Relaxed structures: SiC

In SiC, one Si atom in 24 (site 3 of 3) was replaced by Cr, Mo or Pd. All runs used one cell of 48 atoms, in which the atoms and the lattice relaxed.

Cr substituting for Si (site 3 of 3) in SiC (P63mc), 1 in 24, spin-polarized, relaxed in r2SCAN:
{"group": "P3m1", "cell": {"a": 6.17, "c": 15.132}, "sites": [["C", "1a", 0, 0, 0.2959], ["C", "1a", 0, 0, 0.9587], ["C", "1b", "1/3", "2/3", 0.1255], ["C", "1b", "1/3", "2/3", 0.6261], ["C", "1c", "2/3", "1/3", 0.4585], ["C", "1c", "2/3", "1/3", 0.7918], ["C", "3d", 0.0003, 0.5002, 0.2924], ["C", "3d", 0.0005, 0.5003, 0.9577], ["C", "3d", 0.1666, 0.3331, 0.7918], ["C", "3d", 0.1671, 0.3341, 0.4592], ["C", "3d", 0.3334, 0.1667, 0.6257], ["C", "3d", 0.3434, 0.1717, 0.124], ["Cr", "1a", 0, 0, 0.1659], ["Si", "1a", 0, 0, 0.8333], ["Si", "1b", "1/3", "2/3", 0.501], ["Si", "1b", "1/3", "2/3", 0], ["Si", "1c", "2/3", "1/3", 0.3336], ["Si", "1c", "2/3", "1/3", 0.6669], ["Si", "3d", 0.0002, 0.5001, 0.833], ["Si", "3d", 0.0013, 0.5006, 0.1676], ["Si", "3d", 0.1666, 0.3332, 0.667], ["Si", "3d", 0.167, 0.3339, 0.3342], ["Si", "3d", 0.3334, 0.1667, 0.5004], ["Si", "3d", 0.3348, 0.1674, 0.9996]]}

Cr substituting for Si (site 3 of 3) in SiC (P63mc), 1 in 24, spin-polarized, relaxed in PBEsol:
{"group": "P3m1", "cell": {"a": 6.169, "c": 15.126}, "sites": [["C", "1a", 0, 0, 0.2949], ["C", "1a", 0, 0, 0.9585], ["C", "1b", "1/3", "2/3", 0.1255], ["C", "1b", "1/3", "2/3", 0.626], ["C", "1c", "2/3", "1/3", 0.4585], ["C", "1c", "2/3", "1/3", 0.7918], ["C", "3d", 0.0003, 0.5002, 0.2925], ["C", "3d", 0.0005, 0.5003, 0.9579], ["C", "3d", 0.1666, 0.3332, 0.7918], ["C", "3d", 0.167, 0.3339, 0.4591], ["C", "3d", 0.3334, 0.1667, 0.6257], ["C", "3d", 0.3416, 0.1708, 0.1244], ["Cr", "1a", 0, 0, 0.1658], ["Si", "1a", 0, 0, 0.8332], ["Si", "1b", "1/3", "2/3", 0.0001], ["Si", "1b", "1/3", "2/3", 0.5008], ["Si", "1c", "2/3", "1/3", 0.3336], ["Si", "1c", "2/3", "1/3", 0.6669], ["Si", "3d", 0.0002, 0.5001, 0.8331], ["Si", "3d", 0.0017, 0.5009, 0.1678], ["Si", "3d", 0.1666, 0.3332, 0.6669], ["Si", "3d", 0.1669, 0.3339, 0.334], ["Si", "3d", 0.3333, 0.1667, 0.5004], ["Si", "3d", 0.3345, 0.1672, 0.9997]]}

Cr substituting for Si (site 3 of 3) in SiC (P63mc), 1 in 24, spin-polarized, relaxed in r2SCAN+rVV10:
{"group": "P3m1", "cell": {"a": 6.164, "c": 15.118}, "sites": [["C", "1a", 0, 0, 0.2958], ["C", "1a", 0, 0, 0.9587], ["C", "1b", "1/3", "2/3", 0.1255], ["C", "1b", "1/3", "2/3", 0.6261], ["C", "1c", "2/3", "1/3", 0.4585], ["C", "1c", "2/3", "1/3", 0.7918], ["C", "3d", 0.0003, 0.5002, 0.2924], ["C", "3d", 0.0005, 0.5003, 0.9578], ["C", "3d", 0.1666, 0.3331, 0.7918], ["C", "3d", 0.167, 0.3341, 0.4592], ["C", "3d", 0.3334, 0.1667, 0.6257], ["C", "3d", 0.3433, 0.1717, 0.1241], ["Cr", "1a", 0, 0, 0.1659], ["Si", "1a", 0, 0, 0.8333], ["Si", "1b", "1/3", "2/3", 0.501], ["Si", "1b", "1/3", "2/3", 0], ["Si", "1c", "2/3", "1/3", 0.3336], ["Si", "1c", "2/3", "1/3", 0.6669], ["Si", "3d", 0.0002, 0.5001, 0.833], ["Si", "3d", 0.0013, 0.5007, 0.1676], ["Si", "3d", 0.1666, 0.3332, 0.667], ["Si", "3d", 0.167, 0.3339, 0.3341], ["Si", "3d", 0.3334, 0.1667, 0.5004], ["Si", "3d", 0.3348, 0.1674, 0.9996]]}

Mo substituting for Si (site 3 of 3) in SiC (P63mc), 1 in 24, spin-polarized, relaxed in r2SCAN:
{"group": "P3m1", "cell": {"a": 6.191, "c": 15.184}, "sites": [["C", "1a", 0, 0, 0.3016], ["C", "1a", 0, 0, 0.9593], ["C", "1b", "1/3", "2/3", 0.1249], ["C", "1b", "1/3", "2/3", 0.6272], ["C", "1c", "2/3", "1/3", 0.4587], ["C", "1c", "2/3", "1/3", 0.7915], ["C", "3d", 0.0004, 0.5002, 0.2925], ["C", "3d", 0.0012, 0.5006, 0.9564], ["C", "3d", 0.1663, 0.3326, 0.7916], ["C", "3d", 0.1678, 0.3356, 0.4606], ["C", "3d", 0.3335, 0.1668, 0.6259], ["C", "3d", 0.3547, 0.1773, 0.1216], ["Mo", "1a", 0, 0, 0.1656], ["Si", "1a", 0, 0, 0.8334], ["Si", "1b", "1/3", "2/3", 0.5027], ["Si", "1b", "1/3", "2/3", 0.9991], ["Si", "1c", "2/3", "1/3", 0.3337], ["Si", "1c", "2/3", "1/3", 0.6669], ["Si", "3d", 0.0004, 0.5002, 0.1673], ["Si", "3d", 0.0005, 0.5002, 0.8322], ["Si", "3d", 0.1664, 0.3328, 0.6671], ["Si", "3d", 0.1675, 0.3349, 0.336], ["Si", "3d", 0.3335, 0.1668, 0.5009], ["Si", "3d", 0.3378, 0.1689, 0.9981]]}

Mo substituting for Si (site 3 of 3) in SiC (P63mc), 1 in 24, spin-polarized, relaxed in r2SCAN+rVV10:
{"group": "P3m1", "cell": {"a": 6.184, "c": 15.169}, "sites": [["C", "1a", 0, 0, 0.3016], ["C", "1a", 0, 0, 0.9594], ["C", "1b", "1/3", "2/3", 0.1249], ["C", "1b", "1/3", "2/3", 0.6272], ["C", "1c", "2/3", "1/3", 0.4587], ["C", "1c", "2/3", "1/3", 0.7915], ["C", "3d", 0.0004, 0.5002, 0.2925], ["C", "3d", 0.0012, 0.5006, 0.9564], ["C", "3d", 0.1663, 0.3326, 0.7916], ["C", "3d", 0.1678, 0.3357, 0.4605], ["C", "3d", 0.3335, 0.1668, 0.6259], ["C", "3d", 0.3547, 0.1774, 0.1217], ["Mo", "1a", 0, 0, 0.1655], ["Si", "1a", 0, 0, 0.8334], ["Si", "1b", "1/3", "2/3", 0.5027], ["Si", "1b", "1/3", "2/3", 0.9991], ["Si", "1c", "2/3", "1/3", 0.3337], ["Si", "1c", "2/3", "1/3", 0.6669], ["Si", "3d", 0.0005, 0.5002, 0.8323], ["Si", "3d", 0.0005, 0.5002, 0.1673], ["Si", "3d", 0.1664, 0.3328, 0.6671], ["Si", "3d", 0.1675, 0.3349, 0.336], ["Si", "3d", 0.3335, 0.1668, 0.5009], ["Si", "3d", 0.3378, 0.1689, 0.9981]]}

Pd substituting for Si (site 3 of 3) in SiC (P63mc), 1 in 24, relaxed in r2SCAN:
{"group": "P3m1", "cell": {"a": 6.18, "c": 15.186}, "sites": [["C", "1a", 0, 0, 0.3027], ["C", "1a", 0, 0, 0.9597], ["C", "1b", "1/3", "2/3", 0.125], ["C", "1b", "1/3", "2/3", 0.6267], ["C", "1c", "2/3", "1/3", 0.4587], ["C", "1c", "2/3", "1/3", 0.7913], ["C", "3d", 0.0004, 0.5002, 0.293], ["C", "3d", 0.0018, 0.5009, 0.956], ["C", "3d", 0.1662, 0.3324, 0.7913], ["C", "3d", 0.1674, 0.3349, 0.4601], ["C", "3d", 0.3335, 0.1668, 0.6256], ["C", "3d", 0.3653, 0.1827, 0.1219], ["Pd", "1a", 0, 0, 0.1662], ["Si", "1a", 0, 0, 0.8332], ["Si", "1b", "1/3", "2/3", 0.5021], ["Si", "1b", "1/3", "2/3", 0.9989], ["Si", "1c", "2/3", "1/3", 0.3341], ["Si", "1c", "2/3", "1/3", 0.6668], ["Si", "3d", 0.0008, 0.5004, 0.832], ["Si", "3d", 0.0032, 0.5016, 0.1688], ["Si", "3d", 0.1663, 0.3326, 0.6669], ["Si", "3d", 0.1677, 0.3354, 0.3353], ["Si", "3d", 0.3335, 0.1667, 0.5007], ["Si", "3d", 0.3387, 0.1693, 0.9982]]}

Pd substituting for Si (site 3 of 3) in SiC (P63mc), 1 in 24, relaxed in PBEsol:
{"group": "P3m1", "cell": {"a": 6.177, "c": 15.182}, "sites": [["C", "1a", 0, 0, 0.3019], ["C", "1a", 0, 0, 0.9595], ["C", "1b", "1/3", "2/3", 0.125], ["C", "1b", "1/3", "2/3", 0.6266], ["C", "1c", "2/3", "1/3", 0.4587], ["C", "1c", "2/3", "1/3", 0.7913], ["C", "3d", 0.0004, 0.5002, 0.2931], ["C", "3d", 0.0019, 0.501, 0.9561], ["C", "3d", 0.1662, 0.3324, 0.7912], ["C", "3d", 0.1673, 0.3347, 0.46], ["C", "3d", 0.3336, 0.1668, 0.6255], ["C", "3d", 0.3629, 0.1815, 0.1222], ["Pd", "1a", 0, 0, 0.1664], ["Si", "1a", 0, 0, 0.8332], ["Si", "1b", "1/3", "2/3", 0.502], ["Si", "1b", "1/3", "2/3", 0.999], ["Si", "1c", "2/3", "1/3", 0.3341], ["Si", "1c", "2/3", "1/3", 0.6668], ["Si", "3d", 0.0009, 0.5005, 0.8321], ["Si", "3d", 0.0037, 0.5019, 0.169], ["Si", "3d", 0.1663, 0.3326, 0.6668], ["Si", "3d", 0.1678, 0.3355, 0.3351], ["Si", "3d", 0.3335, 0.1668, 0.5007], ["Si", "3d", 0.3384, 0.1692, 0.9983]]}

Pd substituting for Si (site 3 of 3) in SiC (P63mc), 1 in 24, relaxed in r2SCAN+rVV10:
{"group": "P3m1", "cell": {"a": 6.173, "c": 15.171}, "sites": [["C", "1a", 0, 0, 0.3026], ["C", "1a", 0, 0, 0.9597], ["C", "1b", "1/3", "2/3", 0.125], ["C", "1b", "1/3", "2/3", 0.6267], ["C", "1c", "2/3", "1/3", 0.4587], ["C", "1c", "2/3", "1/3", 0.7913], ["C", "3d", 0.0005, 0.5002, 0.2931], ["C", "3d", 0.0018, 0.5009, 0.956], ["C", "3d", 0.1662, 0.3324, 0.7913], ["C", "3d", 0.1674, 0.3349, 0.4601], ["C", "3d", 0.3335, 0.1668, 0.6256], ["C", "3d", 0.3652, 0.1826, 0.1219], ["Pd", "1a", 0, 0, 0.1662], ["Si", "1a", 0, 0, 0.8333], ["Si", "1b", "1/3", "2/3", 0.5021], ["Si", "1b", "1/3", "2/3", 0.999], ["Si", "1c", "2/3", "1/3", 0.3341], ["Si", "1c", "2/3", "1/3", 0.6668], ["Si", "3d", 0.0008, 0.5004, 0.832], ["Si", "3d", 0.0033, 0.5017, 0.1688], ["Si", "3d", 0.1663, 0.3326, 0.6669], ["Si", "3d", 0.1677, 0.3354, 0.3353], ["Si", "3d", 0.3335, 0.1667, 0.5007], ["Si", "3d", 0.3387, 0.1693, 0.9982]]}
